Relaxed structures: Sn2PtS4Se2

One point defect at a time was put into Sn2PtS4Se2: S vacancy (next to 3 Pt); Pt-on-Sn antisite; Pt vacancy. The perfect cell has 36 atoms. Its lattice was held, and the atoms relaxed.

A neutral S vacancy (next to 3 Pt) in Sn2PtS4Se2 (P-3m1), 36-atom cell, relaxed in rev-vdW-DF2 (VASP):
{"group": "P3m1", "cell": {"a": 7.409, "c": 16.851}, "sites": [["Pt", "1b", "1/3", "2/3", 0.9981], ["Pt", "3d", 0.3385, 0.1693, 0.9952], ["S", "1a", 0, 0, 0.7806], ["S", "1c", "2/3", "1/3", 0.2221], ["S", "1c", "2/3", "1/3", 0.9245], ["S", "3d", 0.1639, 0.3278, 0.9317], ["S", "3d", 0.1641, 0.3283, 0.2207], ["S", "3d", 0.5012, 0.0024, 0.0662], ["S", "3d", 0.5015, 0.003, 0.782], ["Se", "1a", 0, 0, 0.4079], ["Se", "1c", "2/3", "1/3", 0.5948], ["Se", "3d", 0.0029, 0.5015, 0.4067], ["Se", "3d", 0.1676, 0.3351, 0.5956], ["Sn", "1b", "1/3", "2/3", 0.3067], ["Sn", "1b", "1/3", "2/3", 0.6943], ["Sn", "3d", 0.3332, 0.1666, 0.3101], ["Sn", "3d", 0.3334, 0.1667, 0.6926]]}

A neutral Pt-on-Sn antisite in Sn2PtS4Se2 (P-3m1), 36-atom cell, relaxed in rev-vdW-DF2 (VASP):
{"group": "P3m1", "cell": {"a": 7.409, "c": 16.851}, "sites": [["Pt", "1a", 0, 0, 0.0026], ["Pt", "1a", 0, 0, 0.3117], ["Pt", "3d", 0.5, 0, 0.0033], ["S", "1b", "1/3", "2/3", 0.2218], ["S", "1b", "1/3", "2/3", 0.9345], ["S", "1c", "2/3", "1/3", 0.0728], ["S", "1c", "2/3", "1/3", 0.7747], ["S", "3d", 0.1663, 0.3326, 0.0717], ["S", "3d", 0.1674, 0.3349, 0.7746], ["S", "3d", 0.3113, 0.1557, 0.2291], ["S", "3d", 0.3338, 0.1669, 0.934], ["Se", "1b", "1/3", "2/3", 0.5875], ["Se", "1c", "2/3", "1/3", 0.4088], ["Se", "3d", 0.1569, 0.3138, 0.402], ["Se", "3d", 0.3324, 0.1662, 0.5889], ["Sn", "1a", 0, 0, 0.6871], ["Sn", "3d", 0.5002, 0.0005, 0.6862], ["Sn", "3d", 0.5006, 0.0012, 0.3097]]}

A neutral Pt vacancy in Sn2PtS4Se2 (P-3m1), 36-atom cell, relaxed in rev-vdW-DF2 (VASP):
{"group": "C2", "cell": {"a": 12.833, "b": 7.409, "c": 16.851, "beta": 90.0}, "sites": [["Pt", "2b", 0, 0.5068, 0.5], ["Pt", "4c", 0.2327, 0.8028, 0.5046], ["S", "4c", 0.0786, 0.738, 0.5777], ["S", "4c", 0.0787, 0.239, 0.277], ["S", "4c", 0.0795, 0.743, 0.2757], ["S", "4c", 0.1037, 0.2413, 0.5608], ["S", "4c", 0.1435, 0.072, 0.4606], ["S", "4c", 0.1635, 0.5383, 0.4308], ["S", "4c", 0.1704, 0.9848, 0.7245], ["S", "4c", 0.1735, 0.4824, 0.7226], ["Se", "4c", 0.0856, 0.2397, 0.9097], ["Se", "4c", 0.0874, 0.7348, 0.9091], ["Se", "4c", 0.1622, 0.4874, 0.0911], ["Se", "4c", 0.1626, 0.9909, 0.0896], ["Sn", "4c", 0.0043, 0.4883, 0.8101], ["Sn", "4c", 0.0044, 0.9881, 0.813], ["Sn", "4c", 0.2458, 0.2375, 0.1885], ["Sn", "4c", 0.2463, 0.7384, 0.1867]]}
